Relaxed structures: LiBiO2

In LiBiO2, every Li atom was replaced by Na, K, Cu or Au. Each began in the structure of LiBiO2, and the atoms and the lattice relaxed within its symmetry.

AuBiO2 (P4mm), unstable to distortion according to a learned potential, relaxed in PBE+D3(BJ):
{"group": "P4mm", "cell": {"a": 4.377, "c": 3.325}, "sites": [["Au", "1a", 0, 0, 0.1576], ["Bi", "1b", 0.5, 0.5, 0.7557], ["O", "2c", 0, 0.5, 0.0433]]}
